Relaxed structures: In4P2AsSb

In In4P2AsSb, every In atom was replaced by Al or Ga. Each began in the structure of In4P2AsSb, and the atoms and the lattice relaxed within its symmetry.

In4P2AsSb (Cm), relaxed in LDA (SIESTA):
{"group": "Cm", "cell": {"a": 14.202, "b": 4.284, "c": 7.431, "beta": 100.04}, "sites": [["As", "2a", 0.3099, 0.5, 0.9314], ["In", "2a", 0.2441, 0, 0.7435], ["In", "2a", 0.263, 0.5, 0.2609], ["In", "2a", 0.4959, 0, 0.5171], ["In", "2a", 0.4971, 0.5, 0.9776], ["P", "2a", 0.0611, 0, 0.682], ["P", "2a", 0.3144, 0, 0.4461], ["Sb", "2a", 0.0646, 0.5, 0.1914]]}

Al4P2AsSb (Cm), relaxed in PBE (ABINIT):
{"group": "Cm", "cell": {"a": 13.434, "b": 4.055, "c": 7.032, "beta": 100.02}, "sites": [["Al", "2a", 0.2437, 0, 0.7423], ["Al", "2a", 0.2646, 0.5, 0.2629], ["Al", "2a", 0.4955, 0, 0.5205], ["Al", "2a", 0.4963, 0.5, 0.9737], ["As", "2a", 0.3092, 0.5, 0.9303], ["P", "2a", 0.0612, 0, 0.6817], ["P", "2a", 0.315, 0, 0.4473], ["Sb", "2a", 0.0645, 0.5, 0.1913]]}

Al4P2AsSb (Cm), relaxed in LDA (SIESTA):
{"group": "Cm", "cell": {"a": 13.278, "b": 4.009, "c": 6.947, "beta": 100.03}, "sites": [["Al", "2a", 0.2437, 0, 0.7426], ["Al", "2a", 0.2647, 0.5, 0.2624], ["Al", "2a", 0.4956, 0, 0.5204], ["Al", "2a", 0.4962, 0.5, 0.9742], ["As", "2a", 0.3092, 0.5, 0.9301], ["P", "2a", 0.0612, 0, 0.6816], ["P", "2a", 0.3148, 0, 0.4472], ["Sb", "2a", 0.0646, 0.5, 0.1916]]}

Ga4P2AsSb (Cm), relaxed in PBE (ABINIT):
{"group": "Cm", "cell": {"a": 13.441, "b": 4.06, "c": 7.043, "beta": 100.0}, "sites": [["As", "2a", 0.3101, 0.5, 0.9313], ["Ga", "2a", 0.2436, 0, 0.7426], ["Ga", "2a", 0.2637, 0.5, 0.2631], ["Ga", "2a", 0.4957, 0, 0.5188], ["Ga", "2a", 0.4972, 0.5, 0.9746], ["P", "2a", 0.0608, 0, 0.6822], ["P", "2a", 0.3151, 0, 0.4474], ["Sb", "2a", 0.0639, 0.5, 0.19]]}

Ga4P2AsSb (Cm), relaxed in LDA (SIESTA):
{"group": "Cm", "cell": {"a": 13.205, "b": 3.989, "c": 6.915, "beta": 100.0}, "sites": [["As", "2a", 0.3099, 0.5, 0.9309], ["Ga", "2a", 0.2435, 0, 0.7423], ["Ga", "2a", 0.2637, 0.5, 0.2625], ["Ga", "2a", 0.4957, 0, 0.5193], ["Ga", "2a", 0.4972, 0.5, 0.9752], ["P", "2a", 0.0609, 0, 0.6822], ["P", "2a", 0.315, 0, 0.4469], ["Sb", "2a", 0.0641, 0.5, 0.1906]]}

Ga4P2AsSb (Cm), held on the lattice of In4P2AsSb, relaxed in PBE (ABINIT):
{"group": "Cm", "cell": {"a": 14.487, "b": 4.368, "c": 7.586, "beta": 100.01}, "sites": [["As", "2a", 0.3118, 0.5, 0.9313], ["Ga", "2a", 0.2454, 0, 0.7435], ["Ga", "2a", 0.2614, 0.5, 0.2624], ["Ga", "2a", 0.4948, 0, 0.518], ["Ga", "2a", 0.4982, 0.5, 0.975], ["P", "2a", 0.06, 0, 0.6853], ["P", "2a", 0.3157, 0, 0.4471], ["Sb", "2a", 0.0625, 0.5, 0.1875]]}

Ga4P2AsSb (Cm), held on the lattice of In4P2AsSb, relaxed in LDA (SIESTA):
{"group": "Cm", "cell": {"a": 14.202, "b": 4.284, "c": 7.431, "beta": 100.04}, "sites": [["As", "2a", 0.3116, 0.5, 0.9313], ["Ga", "2a", 0.2451, 0, 0.7435], ["Ga", "2a", 0.2614, 0.5, 0.2614], ["Ga", "2a", 0.4953, 0, 0.5176], ["Ga", "2a", 0.498, 0.5, 0.9764], ["P", "2a", 0.0603, 0, 0.6852], ["P", "2a", 0.3155, 0, 0.4466], ["Sb", "2a", 0.0628, 0.5, 0.1881]]}
